Relaxed structures from a DFT study of Mg on Nb's site in LiNbO3 (R3c)

They can include metastable forms and reference structures, such as a clean host or a free molecule. Learned potentials proposed many of the starting structures, and made any amorphous part.

A periodic cell (Li16MgNb15O48, net moment 1 μB), relaxed in DD-RSH-CAM:
80
Lattice="-5.1376 -8.8986 0 -10.2753 0 0 -5.1376 -2.9662 -9.2559" pbc="T T T"
Li -17.964 -7.424 -9.254
Nb -18.012 -10.362 -8.588
Nb -12.865 -10.407 -8.511
Nb -15.387 -5.964 -8.543
Nb -10.251 -5.927 -8.545
O -9.353 -10.61 -7.82
O -17.388 -8.858 -7.658
O -14.381 -7.275 -7.652
O -9.252 -7.238 -7.678
O -11.879 -6.23 -7.666
O -14.657 -4.517 -7.729
O -6.846 -2.864 -7.722
O -11.86 -2.779 -7.704
O -14.522 -10.592 -7.64
O -12.188 -8.927 -7.583
O -6.736 -6.167 -7.637
O -9.712 -4.429 -7.618
Li -10.206 -8.896 -7.166
Li -12.759 -4.532 -7.138
Li -15.44 -8.883 -6.976
Li -7.759 -4.48 -6.918
Mg -5.304 -3.218 -6.648
Nb -10.353 -2.898 -6.252
Nb -12.837 -7.445 -6.223
Nb -7.703 -7.412 -6.235
O -13.438 -5.885 -5.355
O -8.406 -5.94 -5.363
O -11.53 -4.137 -5.389
O -16.078 -10.298 -5.346
O -13.863 -8.715 -5.331
O -8.718 -8.691 -5.317
O -11.226 -7.747 -5.317
O -16.368 -7.628 -5.323
O -6.316 -4.367 -5.341
O -8.8 -3.204 -5.31
O -4.085 -2.498 -5.203
O -5.178 -1.806 -5.179
Li -5.15 -5.862 -4.694
Li -10.191 -5.864 -4.597
Li -7.637 -10.247 -4.489
Li -7.955 -1.526 -4.485
Nb -7.597 -4.473 -4.017
Nb -15.411 -8.854 -3.906
Nb -10.182 -8.817 -3.847
Nb -12.772 -4.56 -3.845
O -11.848 -9.209 -3.12
O -9.379 -4.753 -3.062
O -4.207 -4.656 -3.113
O -7.115 -2.928 -3.067
O -9.273 -1.285 -3.054
O -6.743 -9.128 -3.011
O -14.779 -7.371 -3.021
O -9.575 -7.372 -2.962
O -11.831 -5.827 -3.018
O -6.703 -5.762 -2.996
O -12.265 -2.959 -3.04
O -4.089 -1.232 -2.933
Li -10.238 -2.999 -2.398
Li -5.12 -2.955 -2.37
Li -12.792 -7.476 -2.258
Li -7.642 -7.405 -2.263
Nb -10.178 -5.866 -1.58
Nb -5.15 -5.921 -1.613
Nb -7.686 -1.53 -1.625
Nb -2.555 -1.473 -1.557
O -13.409 -8.862 -0.811
O -11.255 -7.193 -0.768
O -13.774 -6.13 -0.766
O -8.684 -2.815 -0.753
O -8.326 -8.839 -0.723
O -6.138 -7.204 -0.71
O -8.606 -6.117 -0.662
O -10.898 -4.391 -0.723
O -5.733 -4.401 -0.733
O -3.554 -2.772 -0.677
O -11.197 -1.703 -0.711
O -6.075 -1.727 -0.715
Li -15.349 -8.874 -0.132
Li -10.332 -8.847 -0.058
Li -7.655 -4.438 -0.005

A periodic cell (Li16MgNb15O48, charge -1), relaxed in DD-RSH-CAM:
80
Lattice="-5.1376 -8.8986 0 -10.2753 0 0 -5.1376 -2.9662 -9.2559" pbc="T T T"
Li -15.411 -11.845 -9.238
Li -7.694 -7.396 -9.22
Nb -17.992 -10.371 -8.554
Nb -12.845 -10.427 -8.602
Nb -15.365 -5.919 -8.526
Nb -10.278 -5.924 -8.548
O -6.7 -2.814 -7.845
O -14.471 -10.648 -7.686
O -9.319 -10.474 -7.72
O -12.224 -8.893 -7.729
O -17.344 -8.831 -7.677
O -14.378 -7.275 -7.661
O -14.694 -4.487 -7.677
O -9.641 -4.409 -7.661
O -9.23 -7.194 -7.642
O -11.849 -6.213 -7.613
O -6.727 -6.138 -7.638
O -11.855 -2.764 -7.648
Li -10.24 -8.818 -7.119
Li -7.712 -4.406 -7.137
Li -15.421 -8.926 -6.979
Li -12.845 -4.471 -6.896
Mg -4.966 -2.96 -6.563
Nb -12.857 -7.52 -6.27
Nb -7.671 -7.408 -6.241
Nb -10.28 -2.97 -6.248
O -13.875 -8.778 -5.377
O -8.715 -8.706 -5.372
O -11.215 -7.97 -5.402
O -16.335 -7.665 -5.357
O -8.172 -5.834 -5.355
O -11.216 -4.325 -5.37
O -16.049 -10.369 -5.35
O -13.364 -6.022 -5.331
O -13.628 -3.281 -5.286
O -8.701 -3.188 -5.313
O -6.058 -2.1 -5.163
O -6.12 -3.57 -5.072
Li -2.608 -1.514 -4.688
Li -7.792 -1.525 -4.623
Li -15.209 -6.141 -4.469
Li -10.31 -5.825 -4.518
Nb -12.839 -4.361 -4.017
Nb -15.43 -8.937 -3.905
Nb -10.225 -8.845 -3.879
Nb -7.738 -4.397 -3.897
Li -5.184 -2.975 -3.494
O -14.793 -7.401 -3.074
O -9.592 -7.387 -3.056
O -11.722 -5.777 -3.074
O -6.623 -5.663 -3.116
O -4.161 -4.74 -3.094
O -4.089 -1.342 -3.138
O -11.834 -9.137 -2.984
O -6.759 -9.144 -3.036
O -9.327 -4.655 -3.019
O -12.181 -2.956 -2.978
O -9.262 -1.284 -3.012
O -7.173 -2.921 -2.901
Li -12.83 -7.378 -2.353
Li -10.271 -2.93 -2.258
Li -7.689 -7.412 -2.233
Nb -10.354 -5.9 -1.605
Nb -5.116 -5.867 -1.619
Nb -7.671 -1.481 -1.556
Nb -2.582 -1.542 -1.609
O -8.35 -8.881 -0.796
O -6.161 -7.202 -0.83
O -8.67 -6.181 -0.787
O -13.772 -6.129 -0.758
O -13.475 -8.839 -0.721
O -11.285 -7.237 -0.73
O -10.91 -4.412 -0.699
O -5.753 -4.44 -0.654
O -8.726 -2.774 -0.708
O -3.545 -2.782 -0.661
O -11.227 -1.725 -0.718
O -6.113 -1.666 -0.595
Li -5.19 -8.856 -0.107
Li -7.722 -4.538 -0.042

A periodic cell (Li16MgNb15O48, charge -2, net moment 1 μB), relaxed in DD-RSH-CAM:
80
Lattice="-5.1376 -8.8986 0 -10.2753 0 0 -5.1376 -2.9662 -9.2559" pbc="T T T"
Li -5.141 -2.943 -9.145
Nb -17.986 -10.367 -8.553
Nb -12.85 -10.414 -8.553
Nb -15.398 -5.934 -8.529
Nb -10.275 -5.911 -8.542
O -14.488 -10.614 -7.673
O -9.306 -10.561 -7.71
O -17.353 -8.852 -7.665
O -12.21 -8.888 -7.671
O -14.393 -7.26 -7.663
O -9.252 -7.225 -7.688
O -11.877 -6.183 -7.651
O -14.748 -4.47 -7.711
O -9.648 -4.42 -7.661
O -11.827 -2.773 -7.675
O -6.739 -2.794 -7.732
O -6.751 -6.168 -7.638
Li -10.212 -8.895 -7.078
Li -15.429 -8.922 -6.987
Li -12.892 -4.373 -6.901
Li -7.586 -4.413 -6.902
Mg -5.113 -3.053 -6.383
Nb -12.854 -7.454 -6.244
Nb -7.73 -7.417 -6.229
Nb -10.276 -2.966 -6.234
O -13.877 -8.737 -5.363
O -8.743 -8.746 -5.388
O -11.225 -7.761 -5.367
O -11.245 -4.28 -5.368
O -16.05 -10.355 -5.348
O -16.382 -7.655 -5.331
O -13.44 -5.97 -5.337
O -8.378 -5.95 -5.337
O -6.257 -4.36 -5.295
O -13.682 -3.285 -5.295
O -8.674 -3.176 -5.335
O -11.039 -10.396 -5.243
Li -5.157 -5.892 -4.675
Li -2.644 -1.541 -4.735
Li -7.789 -1.504 -4.606
Li -10.274 -5.821 -4.535
Nb -12.907 -4.352 -3.986
Nb -7.57 -4.432 -3.988
Nb -15.43 -8.89 -3.921
Nb -10.272 -8.865 -3.888
O -11.781 -5.732 -3.079
O -9.258 -1.289 -3.051
O -4.15 -1.32 -3.073
O -11.881 -9.091 -2.977
O -6.761 -9.125 -3.025
O -14.799 -7.395 -3.04
O -9.613 -7.393 -3.034
O -6.697 -5.759 -2.988
O -9.317 -4.704 -3.048
O -4.199 -4.695 -3.025
O -12.209 -2.923 -2.995
O -7.071 -2.904 -3.029
Li -10.229 -3.019 -2.382
Li -7.728 -7.362 -2.262
Li -12.771 -7.321 -2.321
Li -5.129 -2.964 -2.318
Nb -10.29 -5.851 -1.675
Nb -5.143 -5.927 -1.61
Nb -7.713 -1.475 -1.601
Nb -2.552 -1.49 -1.608
O -8.345 -8.862 -0.762
O -11.3 -7.187 -0.767
O -13.466 -8.878 -0.713
O -6.144 -7.225 -0.731
O -13.79 -6.15 -0.736
O -8.672 -6.167 -0.74
O -10.901 -4.379 -0.732
O -5.749 -4.415 -0.717
O -8.714 -2.785 -0.743
O -3.59 -2.768 -0.734
O -11.244 -1.694 -0.691
O -6.094 -1.715 -0.7
Li -7.723 -4.506 -0.055
Li -10.306 -8.814 -0.035
Li -12.827 -4.448 -0.009

A periodic cell (Li16MgNb15O48, charge -3), relaxed in DD-RSH-CAM:
80
Lattice="-5.1376 -8.8986 0 -10.2753 0 0 -5.1376 -2.9662 -9.2559" pbc="T T T"
Li -5.14 -2.965 -9.113
Nb -17.986 -10.368 -8.546
Nb -12.852 -10.387 -8.546
Nb -15.4 -5.935 -8.546
Nb -10.273 -5.931 -8.519
O -14.493 -10.601 -7.672
O -9.295 -10.568 -7.705
O -17.343 -8.846 -7.671
O -12.239 -8.848 -7.671
O -14.404 -7.253 -7.667
O -6.769 -6.18 -7.676
O -11.899 -6.14 -7.651
O -14.781 -4.464 -7.706
O -11.817 -2.771 -7.67
O -6.749 -2.763 -7.709
O -9.29 -7.236 -7.646
O -9.64 -4.426 -7.648
Li -15.412 -8.902 -6.988
Li -10.311 -9.028 -6.909
Li -12.932 -4.36 -6.911
Li -7.57 -4.425 -6.917
Mg -5.137 -2.965 -6.298
Nb -12.844 -7.408 -6.224
Nb -7.715 -7.418 -6.225
Nb -10.271 -2.969 -6.223
O -8.355 -5.933 -5.353
O -11.236 -4.272 -5.352
O -16.039 -10.345 -5.343
O -10.895 -10.213 -5.294
O -13.851 -8.718 -5.344
O -8.672 -8.723 -5.338
O -16.357 -7.635 -5.335
O -11.24 -7.594 -5.344
O -13.495 -5.926 -5.34
O -6.26 -4.329 -5.296
O -13.673 -3.254 -5.292
O -8.664 -3.146 -5.33
Li -12.785 -10.384 -4.696
Li -5.163 -5.875 -4.69
Li -12.879 -1.529 -4.691
Li -10.272 -5.932 -4.566
Nb -10.329 -9.015 -3.976
Nb -7.579 -4.43 -3.978
Nb -12.918 -4.343 -3.977
Nb -15.412 -8.897 -3.912
O -9.678 -7.384 -3.075
O -11.828 -5.722 -3.072
O -9.315 -4.699 -3.078
O -11.927 -9.12 -2.988
O -6.757 -9.113 -3.024
O -14.785 -7.395 -3.021
O -6.69 -5.765 -2.988
O -4.211 -4.675 -3.007
O -12.21 -2.912 -2.989
O -7.074 -2.917 -3
O -9.287 -1.295 -3.02
O -4.129 -1.314 -3.002
Li -12.782 -7.352 -2.342
Li -7.791 -7.389 -2.345
Li -10.251 -3.055 -2.344
Li -5.135 -2.968 -2.322
Nb -10.279 -5.933 -1.731
Nb -5.147 -5.933 -1.597
Nb -7.708 -1.474 -1.597
Nb -2.565 -1.486 -1.595
O -11.307 -7.211 -0.769
O -8.657 -6.189 -0.764
O -10.863 -4.402 -0.769
O -13.469 -8.877 -0.7
O -8.344 -8.866 -0.733
O -6.131 -7.227 -0.706
O -13.785 -6.143 -0.73
O -5.756 -4.415 -0.705
O -8.706 -2.791 -0.734
O -3.579 -2.777 -0.706
O -11.235 -1.695 -0.698
O -6.089 -1.707 -0.698
Li -10.302 -8.834 -0.041
Li -12.775 -4.457 -0.045
Li -7.746 -4.5 -0.046

A periodic cell (Li16MgNb15O48, charge +3), relaxed in DD-RSH-CAM:
80
Lattice="-5.1376 -8.8986 0 -10.2753 0 0 -5.1376 -2.9662 -9.2559" pbc="T T T"
Li -12.829 -7.43 -9.195
Li -7.794 -7.235 -9.203
Nb -17.873 -10.134 -8.97
Nb -12.914 -10.424 -8.464
Nb -15.444 -6.019 -8.539
Nb -10.358 -5.895 -8.543
O -14.748 -4.526 -7.818
O -17.435 -8.873 -7.677
O -9.292 -7.139 -7.656
O -11.947 -6.233 -7.661
O -14.596 -10.64 -7.634
O -12.245 -8.911 -7.574
O -14.435 -7.294 -7.619
O -6.804 -6.17 -7.625
O -9.857 -4.327 -7.627
O -6.853 -2.822 -7.627
O -9.196 -10.658 -7.363
O -12.348 -2.738 -7.323
Li -7.843 -4.514 -7.064
Li -15.498 -8.929 -6.953
Li -12.99 -4.703 -7.007
Li -10.324 -8.62 -6.94
Mg -5.322 -3.347 -6.588
O -13.304 -2.129 -6.486
Nb -12.909 -7.48 -6.215
Nb -7.75 -7.396 -6.22
Nb -10.244 -2.949 -6.117
O -13.847 -3.026 -5.597
O -13.419 -5.875 -5.356
O -16.065 -10.341 -5.295
O -13.916 -8.703 -5.28
O -8.853 -8.689 -5.35
O -11.266 -7.789 -5.324
O -16.437 -7.665 -5.321
O -8.375 -5.89 -5.329
O -11.293 -4.242 -5.262
O -8.668 -3.151 -5.254
O -6.192 -4.348 -5.206
Li -10.214 -5.805 -4.728
Li -15.331 -5.89 -4.63
Li -7.716 -10.257 -4.432
Li -7.972 -1.434 -4.397
Nb -7.545 -4.411 -4.01
Nb -15.492 -8.855 -3.888
Nb -10.221 -8.738 -3.818
Nb -12.778 -4.544 -3.84
O -11.895 -9.166 -3.105
O -4.201 -4.68 -3.092
O -4.168 -1.289 -3.098
O -6.829 -9.112 -3.008
O -14.848 -7.348 -3.018
O -11.857 -5.819 -2.957
O -9.372 -4.68 -3.01
O -12.295 -2.933 -3.038
O -7.122 -2.887 -3.017
O -9.313 -1.229 -2.984
O -9.596 -7.341 -2.909
O -6.76 -5.762 -2.918
Li -12.916 -7.524 -2.651
Li -5.1 -2.936 -2.4
Li -10.304 -2.868 -2.341
Li -7.708 -7.464 -2.185
Nb -10.106 -5.733 -1.666
Nb -5.302 -5.902 -1.639
Nb -7.732 -1.507 -1.581
Nb -2.597 -1.492 -1.593
O -8.731 -2.797 -0.751
O -13.463 -8.807 -0.714
O -8.309 -8.824 -0.726
O -11.201 -7.265 -0.661
O -13.793 -6.063 -0.717
O -8.629 -6.117 -0.659
O -10.959 -4.416 -0.702
O -5.773 -4.387 -0.711
O -3.659 -2.712 -0.693
O -11.271 -1.759 -0.745
O -6.128 -1.657 -0.672
O -6.103 -7.21 -0.633
Li -10.275 -0.119 -0.279
Li -5.006 -0.045 -0.124

A periodic cell (Li16MgNb15O48, charge -1), relaxed in HSE06:
80
Lattice="-5.1376 -8.8986 0 -10.2753 0 0 -5.1376 -2.9662 -9.2559" pbc="T T T"
Li -15.41 -11.837 -9.242
Li -7.691 -7.395 -9.216
Nb -17.99 -10.366 -8.558
Nb -12.835 -10.434 -8.605
Nb -10.276 -5.918 -8.55
Nb -15.369 -5.918 -8.523
O -6.699 -2.832 -7.826
O -14.48 -10.629 -7.686
O -9.331 -10.446 -7.727
O -12.207 -8.89 -7.731
O -17.319 -8.824 -7.675
O -14.397 -7.298 -7.661
O -14.661 -4.484 -7.684
O -9.623 -4.406 -7.662
O -11.864 -2.781 -7.651
O -9.235 -7.208 -7.645
O -11.865 -6.195 -7.618
O -6.738 -6.116 -7.62
Li -10.254 -8.814 -7.105
Li -7.697 -4.403 -7.075
Li -15.42 -8.929 -6.966
Li -12.821 -4.477 -6.91
Mg -4.939 -2.956 -6.572
Nb -12.865 -7.518 -6.274
Nb -7.676 -7.419 -6.238
Nb -10.283 -2.959 -6.249
O -16.07 -10.355 -5.353
O -13.874 -8.797 -5.373
O -8.715 -8.741 -5.376
O -11.207 -7.946 -5.407
O -8.217 -5.837 -5.357
O -11.21 -4.342 -5.381
O -16.329 -7.638 -5.344
O -13.398 -6.016 -5.336
O -13.625 -3.265 -5.299
O -8.694 -3.168 -5.306
O -6.121 -3.589 -5.084
O -6.046 -2.111 -5.148
Li -2.602 -1.51 -4.678
Li -7.805 -1.52 -4.599
Li -15.23 -6.108 -4.495
Li -10.29 -5.853 -4.542
Nb -12.83 -4.361 -4.022
Nb -15.428 -8.928 -3.898
Nb -10.228 -8.86 -3.884
Nb -7.74 -4.405 -3.895
Li -5.177 -2.982 -3.463
O -14.762 -7.401 -3.059
O -9.583 -7.396 -3.061
O -11.736 -5.792 -3.085
O -6.637 -5.702 -3.124
O -4.167 -4.724 -3.089
O -4.097 -1.358 -3.114
O -11.861 -9.141 -3.007
O -6.776 -9.118 -3.036
O -9.351 -4.64 -3.027
O -12.158 -2.949 -2.985
O -9.277 -1.308 -3.007
O -7.156 -2.938 -2.888
Li -12.826 -7.383 -2.356
Li -7.678 -7.399 -2.264
Li -10.266 -2.94 -2.261
Nb -10.351 -5.898 -1.609
Nb -5.112 -5.865 -1.619
Nb -7.676 -1.484 -1.554
Nb -2.581 -1.538 -1.61
O -8.367 -8.876 -0.789
O -6.146 -7.219 -0.819
O -8.661 -6.163 -0.796
O -13.752 -6.105 -0.757
O -13.495 -8.833 -0.724
O -11.28 -7.26 -0.74
O -10.932 -4.408 -0.698
O -5.775 -4.434 -0.664
O -8.715 -2.802 -0.708
O -3.539 -2.802 -0.666
O -11.215 -1.709 -0.712
O -6.096 -1.645 -0.605
Li -5.185 -8.861 -0.111
Li -7.724 -4.529 -0.04

A periodic cell (Li16MgNb15O48, net moment 1 μB), relaxed in HSE06:
80
Lattice="-5.1376 -8.8986 0 -10.2753 0 0 -5.1376 -2.9662 -9.2559" pbc="T T T"
Li -15.412 -11.844 -9.253
Nb -12.839 -10.417 -8.582
Nb -17.964 -10.343 -8.55
Nb -15.384 -5.938 -8.513
Nb -10.288 -5.912 -8.547
O -6.684 -2.806 -7.799
O -14.473 -10.616 -7.662
O -9.321 -10.415 -7.737
O -12.198 -8.872 -7.708
O -17.315 -8.813 -7.656
O -9.226 -7.192 -7.664
O -14.629 -4.496 -7.723
O -9.639 -4.39 -7.679
O -14.403 -7.297 -7.64
O -11.873 -6.179 -7.624
O -6.74 -6.078 -7.581
O -11.851 -2.771 -7.64
Li -10.255 -8.786 -7.12
Li -7.739 -4.387 -7.136
Li -15.411 -8.932 -6.971
Li -12.789 -4.478 -6.92
Mg -4.832 -2.973 -6.646
Nb -12.868 -7.508 -6.254
Nb -7.689 -7.399 -6.227
Nb -10.28 -2.962 -6.235
O -8.733 -8.728 -5.365
O -11.194 -7.887 -5.386
O -11.201 -4.328 -5.371
O -16.059 -10.355 -5.331
O -13.864 -8.79 -5.347
O -16.34 -7.632 -5.329
O -13.407 -6.009 -5.314
O -8.257 -5.848 -5.323
O -13.603 -3.27 -5.34
O -8.648 -3.193 -5.318
O -6.107 -3.572 -5.161
O -6.061 -2.265 -5.193
Li -2.618 -1.525 -4.689
Li -10.366 -5.917 -4.607
Li -15.268 -6.106 -4.495
Li -7.851 -1.488 -4.491
Nb -12.872 -4.341 -4.011
Nb -15.449 -8.917 -3.903
Nb -10.212 -8.795 -3.852
Nb -7.822 -4.413 -3.846
O -11.872 -9.14 -3.052
O -11.758 -5.766 -3.065
O -6.66 -5.687 -3.125
O -4.201 -4.681 -3.073
O -4.147 -1.34 -3.106
O -6.794 -9.095 -3.028
O -14.779 -7.388 -3.05
O -9.573 -7.34 -3.025
O -9.392 -4.597 -2.967
O -12.185 -2.918 -2.998
O -9.288 -1.299 -3.007
O -7.145 -2.932 -2.925
Li -12.83 -7.376 -2.399
Li -5.155 -2.962 -2.363
Li -7.679 -7.344 -2.263
Li -10.312 -2.921 -2.257
Nb -10.382 -5.882 -1.583
Nb -5.104 -5.89 -1.622
Nb -7.723 -1.472 -1.56
Nb -2.57 -1.498 -1.612
O -8.372 -8.864 -0.76
O -6.161 -7.204 -0.811
O -13.757 -6.097 -0.752
O -8.687 -6.14 -0.767
O -13.499 -8.838 -0.716
O -11.291 -7.269 -0.733
O -10.972 -4.393 -0.667
O -5.767 -4.394 -0.72
O -8.723 -2.806 -0.722
O -3.592 -2.785 -0.738
O -11.23 -1.698 -0.703
O -6.088 -1.673 -0.675
Li -5.186 -8.857 -0.123
Li -7.725 -4.516 -0.056
Li -2.604 -4.41 0

A periodic cell (Li16MgNb15O48, charge -1), relaxed in DD-RSH-CAM:
80
Lattice="-5.1376 -8.8986 0 -10.2753 0 0 -5.1376 -2.9662 -9.2559" pbc="T T T"
Li -15.411 -11.84 -9.246
Li -7.693 -7.401 -9.228
Nb -17.992 -10.37 -8.555
Nb -12.847 -10.43 -8.609
Nb -15.369 -5.916 -8.523
Nb -10.277 -5.926 -8.549
O -6.71 -2.821 -7.85
O -14.474 -10.644 -7.69
O -9.318 -10.473 -7.717
O -12.224 -8.894 -7.728
O -17.343 -8.832 -7.674
O -14.385 -7.276 -7.658
O -14.7 -4.484 -7.669
O -9.643 -4.411 -7.662
O -9.236 -7.195 -7.639
O -11.852 -6.212 -7.613
O -6.73 -6.139 -7.634
O -11.851 -2.761 -7.644
Li -10.246 -8.819 -7.12
Li -7.72 -4.411 -7.138
Li -15.418 -8.929 -6.983
Li -12.839 -4.468 -6.904
Mg -4.963 -2.957 -6.555
Nb -12.862 -7.522 -6.271
Nb -10.276 -2.97 -6.254
Nb -7.67 -7.412 -6.238
O -13.873 -8.783 -5.374
O -8.717 -8.709 -5.369
O -11.216 -7.962 -5.4
O -8.178 -5.84 -5.355
O -11.204 -4.326 -5.369
O -16.041 -10.372 -5.345
O -16.337 -7.666 -5.346
O -13.363 -6.02 -5.33
O -13.61 -3.276 -5.299
O -8.685 -3.194 -5.325
O -6.068 -2.076 -5.161
O -6.095 -3.55 -5.054
Li -12.873 -1.515 -4.694
Li -10.314 -5.87 -4.552
Li -7.794 -1.516 -4.617
Li -15.211 -6.142 -4.466
Nb -12.834 -4.359 -4.022
Nb -15.427 -8.935 -3.902
Nb -10.232 -8.858 -3.879
Nb -7.74 -4.387 -3.904
Li -5.19 -2.994 -3.422
O -14.788 -7.399 -3.07
O -9.597 -7.397 -3.06
O -11.719 -5.778 -3.076
O -6.617 -5.653 -3.125
O -4.155 -4.732 -3.093
O -4.097 -1.353 -3.131
O -11.842 -9.133 -2.982
O -6.759 -9.145 -3.035
O -9.322 -4.645 -3.014
O -12.179 -2.958 -2.976
O -9.265 -1.289 -3.013
O -7.173 -2.915 -2.898
Li -12.824 -7.374 -2.365
Li -7.686 -7.403 -2.256
Li -10.271 -2.935 -2.262
Nb -10.358 -5.9 -1.61
Nb -5.115 -5.866 -1.623
Nb -7.673 -1.478 -1.554
Nb -2.582 -1.543 -1.606
O -8.357 -8.883 -0.798
O -6.161 -7.197 -0.83
O -8.669 -6.182 -0.796
O -13.773 -6.12 -0.754
O -13.482 -8.839 -0.715
O -11.287 -7.237 -0.73
O -10.91 -4.413 -0.698
O -5.757 -4.436 -0.66
O -8.726 -2.777 -0.703
O -3.542 -2.786 -0.658
O -11.229 -1.723 -0.713
O -6.115 -1.664 -0.597
Li -5.187 -8.856 -0.102
Li -7.726 -4.534 -0.052

A periodic cell (Li16MgNb15O48, charge -1), relaxed in DD-RSH-CAM:
80
Lattice="-5.1376 -8.8986 0 -10.2753 0 0 -5.1376 -2.9662 -9.2559" pbc="T T T"
Li -17.964 -7.427 -9.238
Li -12.834 -7.438 -9.218
Nb -18.022 -10.353 -8.609
Nb -15.395 -5.928 -8.552
Nb -12.854 -10.43 -8.523
Nb -10.265 -5.928 -8.548
O -9.362 -10.584 -7.847
O -14.525 -10.605 -7.665
O -17.396 -8.842 -7.683
O -14.388 -7.262 -7.676
O -9.273 -7.241 -7.662
O -14.683 -4.49 -7.72
O -11.868 -2.763 -7.73
O -6.815 -2.831 -7.677
O -12.225 -8.904 -7.631
O -11.89 -6.212 -7.646
O -6.739 -6.151 -7.65
O -9.729 -4.429 -7.609
Li -10.236 -8.915 -7.131
Li -12.789 -4.522 -7.121
Li -15.431 -8.877 -6.975
Li -7.724 -4.441 -6.898
Mg -5.22 -3.119 -6.567
Nb -7.708 -7.407 -6.25
Nb -10.362 -2.897 -6.271
Nb -12.862 -7.447 -6.237
O -16.08 -10.288 -5.375
O -13.883 -8.721 -5.357
O -11.243 -7.8 -5.352
O -13.457 -5.894 -5.369
O -8.412 -5.926 -5.37
O -11.575 -4.098 -5.409
O -8.685 -8.674 -5.319
O -16.37 -7.616 -5.345
O -6.302 -4.355 -5.291
O -8.811 -3.213 -5.33
O -3.934 -2.601 -5.157
O -5.174 -1.813 -5.074
Li -5.144 -5.883 -4.686
Li -7.7 -10.284 -4.621
Li -10.166 -5.957 -4.519
Li -7.987 -1.557 -4.471
Nb -7.634 -4.494 -4.02
Nb -15.434 -8.864 -3.902
Nb -10.212 -8.897 -3.897
Nb -12.818 -4.516 -3.878
Li -5.122 -2.922 -3.493
O -11.867 -9.232 -3.12
O -11.876 -5.795 -3.055
O -9.417 -4.762 -3.075
O -4.253 -4.687 -3.139
O -7.16 -2.93 -3.088
O -9.29 -1.289 -3.07
O -6.755 -9.135 -3.015
O -14.812 -7.372 -3.032
O -9.638 -7.391 -3.02
O -6.746 -5.768 -2.978
O -12.269 -2.978 -2.984
O -4.081 -1.225 -2.9
Li -10.249 -2.999 -2.352
Li -7.675 -7.437 -2.259
Li -12.847 -7.436 -2.238
Nb -10.21 -5.88 -1.605
Nb -5.185 -5.89 -1.612
Nb -7.663 -1.53 -1.624
Nb -2.588 -1.511 -1.555
O -13.432 -8.862 -0.825
O -11.292 -7.203 -0.795
O -13.793 -6.124 -0.795
O -8.696 -2.81 -0.763
O -8.319 -8.851 -0.708
O -6.155 -7.211 -0.72
O -8.642 -6.147 -0.694
O -10.9 -4.405 -0.728
O -5.775 -4.439 -0.657
O -11.194 -1.709 -0.718
O -6.111 -1.697 -0.652
O -3.523 -2.776 -0.6
Li -15.351 -8.872 -0.108
Li -10.347 -8.841 -0.041
